Computed properties of VMo3P4 (P-6m2)

This crystal was built from WMo3P4 (P-6m2; itself made from MoP by substitution) by replacing W by V.

Method
VASP relaxed the cell in PBEsol, with PBE PAW potentials (P, V_sv, Mo_sv), a 500 eV cutoff, Gaussian smearing of 0.1 eV. A copy was also relaxed with the machine-learned potential SevenNet-l3i5.

Computing times, on virtual CPUs of a shared server
Method | k-points | One run
PBEsol (VASP) | 13×13×3 | 1.8 min on 1 CPU
SevenNet-l3i5 | n/a | under 1 s on 1 CPU
One run is the wall time to compute the 8-atom cell from scratch, at fixed geometry with those k-points, plus any analysis of its bands, orbitals and charges, which differs between methods.

The density of states is a broadened average over interpolated bands, and can be 20% or more from the value at the Fermi level itself. The formation energy's elemental references include orthorhombic P.

Properties
Formation energy (eV/atom): PBEsol gives −0.798, SevenNet-l3i5 gives −0.719
Volume per atom (Å³): PBEsol gives 13.85, SevenNet-l3i5 gives 14.33
Bulk modulus (GPa): SevenNet-l3i5 gives 203
Density of states at E_F (states/eV per atom): PBEsol gives 0.50

It has no band gap in PBEsol, and the states at the Fermi level are mainly Mo d and V d.

Stability
At 0 K, SevenNet-l3i5 finds no imaginary vibration in a supercell of 32 atoms.

Structure
{"space_group": "P-6m2 (No. 187)", "abc_angstrom": [3.182, 3.182, 12.64], "angles": [90, 90, 120], "sites": [["P", "2g", 0, 0, 0.1194], ["P", "2g", 0, 0, 0.3733], ["Mo", "2i", 0.6667, 0.3333, 0.2478], ["Mo", "1f", 0.6667, 0.3333, 0.5], ["V", "1e", 0.6667, 0.3333, 0]]}